Relaxed structures: In2Al4NP5

A uniaxial stress strained In2Al4NP5 along [100]. Positive strain is tensile. Indices refer to the conventional cell of the ordered crystal (Cm). The atoms and the rest of the lattice relaxed, so that the only stress is the imposed one.

In2Al4NP5 (Cm), relaxed in PBEsol (VASP):
{"group": "Cm", "cell": {"a": 20.048, "b": 3.818, "c": 6.648, "beta": 109.04}, "sites": [["Al", "2a", 0.1688, 0, 0.5053], ["Al", "2a", 0.3376, 0.5, 0.503], ["Al", "2a", 0.4916, 0.5, 0.0333], ["Al", "2a", 0.4934, 0, 0.4506], ["In", "2a", 0.1611, 0.5, 0.9902], ["In", "2a", 0.3489, 0, 0.0121], ["N", "2a", 0.4662, 0, 0.1377], ["P", "2a", 0.1149, 0, 0.1399], ["P", "2a", 0.1189, 0.5, 0.5972], ["P", "2a", 0.293, 0, 0.616], ["P", "2a", 0.2944, 0.5, 0.1367], ["P", "2a", 0.4612, 0.5, 0.6279]]}

In2Al4NP5 (Cm), -0.75% uniaxial strain along [100], relaxed in r2SCAN (VASP):
{"group": "Cm", "cell": {"a": 19.937, "b": 3.837, "c": 6.655, "beta": 108.68}, "sites": [["Al", "2a", 0.0064, 0.5, 0.5486], ["Al", "2a", 0.0076, 0, 0.9673], ["Al", "2a", 0.1632, 0, 0.497], ["Al", "2a", 0.3319, 0.5, 0.4964], ["In", "2a", 0.1513, 0.5, 0.9884], ["In", "2a", 0.3386, 0, 0.0099], ["N", "2a", 0.0334, 0.5, 0.8605], ["P", "2a", 0.0395, 0, 0.3731], ["P", "2a", 0.2048, 0, 0.8615], ["P", "2a", 0.2074, 0.5, 0.3844], ["P", "2a", 0.3807, 0, 0.4025], ["P", "2a", 0.3846, 0.5, 0.8603]]}

In2Al4NP5 (Cm), -0.75% uniaxial strain along [100], relaxed in PBEsol (VASP):
12
Lattice="0 3.8287 -0.0001 2.1396 0.0002 -6.2892 -9.9513 1.9142 -0.0208" pbc="T T T"
In -0.897 1.914 -6.222
Al 1.897 3.829 -6.079
P -5.821 1.914 -5.423
N 1.174 1.914 -5.425
P -2.244 3.828 -5.433
Al 1.042 1.915 -3.459
Al -5.534 1.915 -3.127
Al -2.17 3.829 -3.131
P -6.72 3.829 -2.55
P -3.295 1.915 -2.42
P 0.03 3.829 -2.339
In -6.729 3.828 -0.081

In2Al4NP5 (Cm), +0.75% uniaxial strain along [100], relaxed in r2SCAN (VASP):
{"group": "Cm", "cell": {"a": 20.198, "b": 3.818, "c": 6.664, "beta": 109.08}, "sites": [["Al", "2a", 0.1682, 0, 0.8319], ["Al", "2a", 0.3368, 0.5, 0.171], ["Al", "2a", 0.4927, 0.5, 0.9528], ["Al", "2a", 0.4939, 0, 0.5353], ["In", "2a", 0.162, 0.5, 0.3319], ["In", "2a", 0.3492, 0, 0.6861], ["N", "2a", 0.4665, 0, 0.7934], ["P", "2a", 0.115, 0, 0.0909], ["P", "2a", 0.1191, 0.5, 0.6403], ["P", "2a", 0.2922, 0, 0.9698], ["P", "2a", 0.295, 0.5, 0.453], ["P", "2a", 0.4599, 0.5, 0.2937]]}

In2Al4NP5 (Cm), +0.75% uniaxial strain along [100], relaxed in PBEsol (VASP):
12
Lattice="0 3.8081 -0.0001 2.1986 0.0001 -6.2787 -10.1017 1.904 0.0214" pbc="T T T"
In -0.876 1.904 -6.194
Al 1.961 3.809 -6.069
P -5.891 1.904 -5.386
N 1.212 1.904 -5.413
P -2.254 3.808 -5.417
Al 1.076 1.904 -3.446
Al -5.604 1.904 -3.089
Al -2.189 3.808 -3.115
P -6.816 3.808 -2.512
P -3.342 1.904 -2.406
P 0.028 3.808 -2.337
In -6.822 3.808 -0.041

In2Al4NP5 (Cm), +1.5% uniaxial strain along [100], relaxed in r2SCAN (VASP):
{"group": "Cm", "cell": {"a": 20.242, "b": 3.808, "c": 6.669, "beta": 108.56}, "sites": [["Al", "2a", 0.1682, 0, 0.8317], ["Al", "2a", 0.3367, 0.5, 0.1713], ["Al", "2a", 0.4928, 0.5, 0.9532], ["Al", "2a", 0.494, 0, 0.535], ["In", "2a", 0.1622, 0.5, 0.3315], ["In", "2a", 0.3494, 0, 0.6862], ["N", "2a", 0.4664, 0, 0.7933], ["P", "2a", 0.1148, 0, 0.0909], ["P", "2a", 0.119, 0.5, 0.6399], ["P", "2a", 0.2919, 0, 0.97], ["P", "2a", 0.2949, 0.5, 0.4536], ["P", "2a", 0.4596, 0.5, 0.2935]]}

In2Al4NP5 (Cm), +1.5% uniaxial strain along [100], relaxed in PBEsol (VASP):
{"group": "Cm", "cell": {"a": 20.203, "b": 3.798, "c": 6.657, "beta": 108.55}, "sites": [["Al", "2a", 0.1689, 0, 0.8317], ["Al", "2a", 0.3375, 0.5, 0.1725], ["Al", "2a", 0.492, 0.5, 0.9507], ["Al", "2a", 0.4937, 0, 0.5355], ["In", "2a", 0.1617, 0.5, 0.3313], ["In", "2a", 0.3494, 0, 0.6861], ["N", "2a", 0.4661, 0, 0.7945], ["P", "2a", 0.1146, 0, 0.0901], ["P", "2a", 0.1187, 0.5, 0.64], ["P", "2a", 0.2925, 0, 0.9702], ["P", "2a", 0.2943, 0.5, 0.4535], ["P", "2a", 0.4605, 0.5, 0.2939]]}

In2Al4NP5 (Cm), +1.5% uniaxial strain along [100], other dimensions held, relaxed in r2SCAN (VASP):
{"group": "Cm", "cell": {"a": 20.34, "b": 3.827, "c": 6.671, "beta": 108.92}, "sites": [["Al", "2a", 0.168, 0, 0.8318], ["Al", "2a", 0.3365, 0.5, 0.1706], ["Al", "2a", 0.4929, 0.5, 0.9536], ["Al", "2a", 0.4939, 0, 0.5352], ["In", "2a", 0.1623, 0.5, 0.3321], ["In", "2a", 0.3494, 0, 0.6862], ["N", "2a", 0.4663, 0, 0.7931], ["P", "2a", 0.1149, 0, 0.0913], ["P", "2a", 0.1189, 0.5, 0.64], ["P", "2a", 0.2918, 0, 0.9693], ["P", "2a", 0.295, 0.5, 0.4534], ["P", "2a", 0.4593, 0.5, 0.2934]]}

In2Al4NP5 (Cm), +1.5% uniaxial strain along [100], other dimensions held, relaxed in PBEsol (VASP):
12
Lattice="0 3.8185 0 2.2019 0.0001 -6.2832 -10.1769 1.9092 0.0006" pbc="T T T"
In -0.889 1.909 -6.201
Al 1.97 3.819 -6.075
P -5.944 1.909 -5.409
N 1.209 1.909 -5.417
P -2.278 3.818 -5.431
Al 1.078 1.909 -3.445
Al -5.655 1.909 -3.106
Al -2.218 3.819 -3.124
P -6.875 3.819 -2.529
P -3.379 1.909 -2.417
P 0.012 3.819 -2.347
In -6.864 3.818 -0.05
